Relaxed structures: Ta2SiC

In Ta2SiC, every Ta atom was replaced by V, Nb, Hf or W. Each began in the structure of Ta2SiC, and the atoms and the lattice relaxed within its symmetry.

Ta2SiC (P4/mmm), relaxed in PBEsol (VASP):
{"group": "P4/mmm", "cell": {"a": 3.388, "c": 4.804}, "sites": [["C", "1c", 0.5, 0.5, 0], ["Si", "1b", 0, 0, 0.5], ["Ta", "1a", 0, 0, 0], ["Ta", "1d", 0.5, 0.5, 0.5]]}

V2SiC (P4/mmm), unstable to distortion according to a learned potential, relaxed in r2SCAN (our DFT code):
{"group": "P4/mmm", "cell": {"a": 3.202, "c": 4.545}, "sites": [["C", "1c", 0.5, 0.5, 0], ["Si", "1b", 0, 0, 0.5], ["V", "1a", 0, 0, 0], ["V", "1d", 0.5, 0.5, 0.5]]}

Nb2SiC (P4/mmm), unstable to distortion according to a learned potential, relaxed in r2SCAN (our DFT code):
{"group": "P4/mmm", "cell": {"a": 3.415, "c": 4.842}, "sites": [["C", "1c", 0.5, 0.5, 0], ["Nb", "1a", 0, 0, 0], ["Nb", "1d", 0.5, 0.5, 0.5], ["Si", "1b", 0, 0, 0.5]]}

Hf2SiC (P4/mmm), unstable to distortion according to a learned potential, relaxed in PBEsol (VASP):
{"group": "P4/mmm", "cell": {"a": 3.511, "c": 5.001}, "sites": [["C", "1c", 0.5, 0.5, 0], ["Hf", "1a", 0, 0, 0], ["Hf", "1d", 0.5, 0.5, 0.5], ["Si", "1b", 0, 0, 0.5]]}

Hf2SiC (P4/mmm), unstable to distortion according to a learned potential, relaxed in r2SCAN (our DFT code):
{"group": "P4/mmm", "cell": {"a": 3.535, "c": 5.046}, "sites": [["C", "1c", 0.5, 0.5, 0], ["Hf", "1a", 0, 0, 0], ["Hf", "1d", 0.5, 0.5, 0.5], ["Si", "1b", 0, 0, 0.5]]}

W2SiC (P4/mmm), unstable to distortion according to a learned potential, relaxed in PBE (our DFT code):
{"group": "P4/mmm", "cell": {"a": 3.333, "c": 4.756}, "sites": [["C", "1c", 0.5, 0.5, 0], ["Si", "1b", 0, 0, 0.5], ["W", "1a", 0, 0, 0], ["W", "1d", 0.5, 0.5, 0.5]]}

W2SiC (P4/mmm), unstable to distortion according to a learned potential, relaxed in r2SCAN (our DFT code):
{"group": "P4/mmm", "cell": {"a": 3.316, "c": 4.735}, "sites": [["C", "1c", 0.5, 0.5, 0], ["Si", "1b", 0, 0, 0.5], ["W", "1a", 0, 0, 0], ["W", "1d", 0.5, 0.5, 0.5]]}

W2SiC (P4/mmm), held on the lattice of Ta2SiC, relaxed in PBE (our DFT code):
{"group": "P4/mmm", "cell": {"a": 3.417, "c": 4.848}, "sites": [["C", "1c", 0.5, 0.5, 0], ["Si", "1b", 0, 0, 0.5], ["W", "1a", 0, 0, 0], ["W", "1d", 0.5, 0.5, 0.5]]}

W2SiC (P4/mmm), held on the lattice of Ta2SiC, relaxed in r2SCAN (our DFT code):
{"group": "P4/mmm", "cell": {"a": 3.402, "c": 4.831}, "sites": [["C", "1c", 0.5, 0.5, 0], ["Si", "1b", 0, 0, 0.5], ["W", "1a", 0, 0, 0], ["W", "1d", 0.5, 0.5, 0.5]]}
